Relaxed structures: ZrTiTaN3

The Ti and Ta atoms of ZrTiTaN3 were arranged in different patterns on the sites that they share. All patterns used one cell of 12 atoms with 4 of these sites, and the atoms and the lattice relaxed.

ZrTiTaN3 (P-3m1), P-3m1 order with 0% unlike pairs, unstable to distortion according to a learned potential, relaxed in PBEsol (Quantum ESPRESSO):
{"group": "P-3m1", "cell": {"a": 3.095, "c": 15.2}, "sites": [["N", "1a", 0, 0, 0], ["N", "1b", 0, 0, 0.5], ["N", "2d", "1/3", "2/3", 0.3357], ["N", "2d", "1/3", "2/3", 0.845], ["Ta", "2d", "1/3", "2/3", 0.5834], ["Ti", "2d", "1/3", "2/3", 0.0774], ["Zr", "2c", 0, 0, 0.2439]]}
